Relaxed structures: Mg2LiNi3In2

In Mg2LiNi3In2, every Ni atom was replaced by Sc, Pd or Ir. Each began in the structure of Mg2LiNi3In2, and the atoms and the lattice relaxed within its symmetry.

Mg2LiIr3In2 (P-4m2), held on the lattice of Mg2LiNi3In2, relaxed in PBE (GPAW):
{"group": "P-4m2", "cell": {"a": 4.422, "c": 6.269}, "sites": [["In", "2g", 0, 0.5, 0.2466], ["Ir", "1a", 0, 0, 0], ["Ir", "1c", 0.5, 0.5, 0.5], ["Ir", "1d", 0, 0, 0.5], ["Li", "1b", 0.5, 0.5, 0], ["Mg", "2g", 0, 0.5, 0.7452]]}
